Relaxed structures: Cu2AlS3

In Cu2AlS3, a fraction x of the Al atoms was replaced by In. Every composition used one cell of 12 atoms with 2 of these sites, and the atoms and the lattice relaxed.

Cu2AlS3 (Cm), relaxed in r2SCAN:
{"group": "Cm", "cell": {"a": 6.466, "b": 11.15, "c": 3.651, "beta": 124.37}, "sites": [["Al", "2a", 0.0164, 0, 0.0165], ["Cu", "4b", 0.0006, 0.3303, 0.0005], ["S", "2a", 0.2592, 0.5, 0.2593], ["S", "4b", 0.2532, 0.1669, 0.2532]]}

Cu2AlS3 (Cm), relaxed in PBEsol:
{"group": "Cm", "cell": {"a": 6.411, "b": 11.074, "c": 3.638, "beta": 124.56}, "sites": [["Al", "2a", 0.017, 0, 0.0171], ["Cu", "4b", 0.001, 0.3312, 0.0008], ["S", "2a", 0.2537, 0.5, 0.2539], ["S", "4b", 0.2553, 0.1688, 0.2553]]}

Cu2AlS3 (started in Cm), relaxed in HSE06:
{"group": "Imm2", "cell": {"a": 3.593, "b": 11.245, "c": 5.47}, "sites": [["Al", "2a", 0, 0, 0.9829], ["Cu", "4d", 0, 0.3292, 0.9988], ["S", "2b", 0, 0.5, 0.7355], ["S", "4d", 0, 0.1655, 0.7506]]}

Cu4AlInS6 (Cm), relaxed in PBEsol:
{"group": "Cm", "cell": {"a": 6.467, "b": 11.275, "c": 6.472, "beta": 109.66}, "sites": [["Al", "2a", 0.4954, 0, 0.5081], ["Cu", "4b", 0.0027, 0.1723, 0.5025], ["Cu", "4b", 0.4972, 0.1679, 0.9969], ["In", "2a", 0.4868, 0.5, 0.0103], ["S", "2a", 0.3703, 0.5, 0.6035], ["S", "2a", 0.3944, 0, 0.1327], ["S", "4b", 0.3617, 0.3177, 0.1364], ["S", "4b", 0.3733, 0.1664, 0.6285]]}

Cu4AlInS6 (Cm), relaxed in HSE06:
{"group": "Cm", "cell": {"a": 6.595, "b": 11.431, "c": 6.6, "beta": 111.7}, "sites": [["Al", "2a", 0.0027, 0.5, 0.4931], ["Cu", "4b", 0.0072, 0.3298, 0.0038], ["Cu", "4b", 0.4942, 0.3257, 0.4957], ["In", "2a", 0.0142, 0, 0.9894], ["S", "2a", 0.112, 0.5, 0.8629], ["S", "2a", 0.1338, 0, 0.3904], ["S", "4b", 0.1213, 0.3371, 0.3746], ["S", "4b", 0.1376, 0.179, 0.8664]]}

Cu2InS3 (Cm), relaxed in r2SCAN:
{"group": "Cm", "cell": {"a": 6.604, "b": 11.551, "c": 3.825, "beta": 125.4}, "sites": [["Cu", "4b", 0.4992, 0.1722, 0.9991], ["In", "2a", 0.0185, 0, 0.0186], ["S", "2a", 0.2212, 0.5, 0.2213], ["S", "4b", 0.2726, 0.1783, 0.2726]]}

Cu2InS3 (Cm), relaxed in PBEsol:
{"group": "Cm", "cell": {"a": 6.548, "b": 11.458, "c": 3.794, "beta": 125.4}, "sites": [["Cu", "4b", 0.4993, 0.1715, 0.9992], ["In", "2a", 0.0193, 0, 0.0194], ["S", "2a", 0.2167, 0.5, 0.2169], ["S", "4b", 0.2743, 0.1799, 0.2743]]}

Cu2InS3 (Cm), relaxed in HSE06:
{"group": "Cm", "cell": {"a": 6.63, "b": 11.625, "c": 3.837, "beta": 125.33}, "sites": [["Cu", "4b", 0.0007, 0.3275, 0.0007], ["In", "2a", 0.4819, 0.5, 0.982], ["S", "2a", 0.2731, 0, 0.7731], ["S", "4b", 0.2302, 0.3234, 0.7301]]}
